Computed properties of ZrGe2Si3O12 (P1)

ZrGe2Si3O12 was modelled from SnSiO4 (P2; itself made from SiO2 by substitution) by replacing Sn by Ge, then replacing 33.3% of the Ge by Zr in an ordered pattern.

We optimised the atoms and lattice with plane-wave r2SCAN. We then ran the hybrid B3LYP on the result. For comparison we relaxed it with PBEsol.

Computing times, on virtual CPUs of a shared Intel Xeon (Granite Rapids) server
Method | k-points | One run
r2SCAN | 4×4×2 | 4.3 min on 1 CPU
PBEsol | 4×4×2 | 2.2 min on 1 CPU
r2SCAN+D3(BJ)-ATM | 4×4×2 | 78 s on 1 CPU
B3LYP | 2×2×1 | 2.1 min on 1 CPU
One run is the wall time to compute the 18-atom cell from scratch, at fixed geometry with those k-points, plus any analysis of its bands, orbitals and charges, which differs between methods.

The crystal is triclinic (P1). Its primitive cell in extended XYZ format, in Å:
18
Lattice="5.6221 -0.0418 -0.0621 -0.0382 5.1366 0.1691 -0.0935 0.2953 8.7263" pbc="T T T"
O 0.172 4.204 5.94
O 4.395 1.138 4.568
O 2.058 0.622 6.948
O 4.852 1.733 7.698
O 2.711 3.464 6.125
O 1.146 3.534 8.286
O 0.627 1.394 1.342
O 4.519 3.328 0.717
O 2.684 2.888 2.586
O 5.03 3.975 3.179
O 3.23 0.223 1.632
O 1.526 0.704 3.9
Si 1.513 4.251 6.882
Si 0.024 2.361 0.183
Si 3.848 3.895 2.069
Zr 3.538 1.707 6.258
Ge 2.052 1.294 2.337
Ge -0.068 5.122 4.464

At 0 K, r2SCAN finds no imaginary vibration at the zone centre.

Property | r2SCAN | B3LYP | PBEsol
Band gap (eV) | 5.13 | 6.57 | 4.29
Formation energy (eV/atom) | −2.652 | n/a | −2.500
Volume per atom (Å³) | 13.98 | n/a | 14.14
Mean static permittivity | 5.5 | n/a | 5.8
Bulk modulus (GPa) | n/a | n/a | 24
Harmonic-mean electron mass (m_e) | 0.590 | n/a | 0.609

In r2SCAN the gap is nearly direct; the valence edge is mainly O p. The force field rigid-ion Morse has no result, as it relaxes the crystal to another structure.